Crystal record: Tl2SbP (P4/mmm)

This crystal was built from Tl2SbBi (P4mm; itself made from InBi by substitution) by replacing Bi by P.

VASP relaxed the cell in PBEsol, with PBE PAW potentials (P, Sb, Tl_d), a 450 eV cutoff, Gaussian smearing of 0.1 eV. A copy was also relaxed with the machine-learned potential MACE-MPA-0.

Computing times, on virtual CPUs of a shared server
Method | k-points | One run
PBEsol (VASP) | 8×8×7 | not given
r2SCAN+D3(BJ) (GPAW) | 8×8×7 | 3.2 min on 4 CPUs
MACE-MPA-0 | n/a | under 1 s on 1 CPU
One run is the wall time to compute the 4-atom cell from scratch, at fixed geometry with those k-points, plus any analysis of its bands, orbitals and charges, which differs between methods.

A machine-learned potential finds that this structure, once disturbed, distorts and gains at least 192 meV per atom. The density of states is a broadened average over interpolated bands, and can be 20% or more from the value at the Fermi level itself. PBEsol: This metal's shear constants change too much with the k-mesh or smearing to give. The formation energy's elemental references include orthorhombic P. The Fermi velocity is from interpolated bands, which at times puts it 10 to 20% too low.

Property | PBEsol | MACE-MPA-0
Formation energy (eV/atom) | 0.269 | 0.293
Volume per atom (Å³) | 25.20 | 26.70
Bulk modulus (GPa) | 53 | 43
Density of states at E_F (states/eV per atom) | 0.44 | n/a
Highest phonon at Γ (cm⁻¹) | 115 | 96
Mean Fermi velocity (10⁵ m/s) | 6.9 | n/a

It has no band gap in PBEsol, and the states at the Fermi level are mainly Sb p and P p.

At 0 K, PBEsol finds it unstable, with imaginary vibration at the zone centre (down to 206i cm⁻¹). In PBEsol it is unstable against its elements.

The crystal is tetragonal (P4/mmm). Its primitive cell in extended XYZ format, in Å:
4
Lattice="4.2294 0 0 0 4.2294 0 0 0 5.6358" pbc="T T T"
Sb 2.115 2.115 2.818
Tl 2.115 0 0
Tl 0 2.115 0
P 0 0 2.818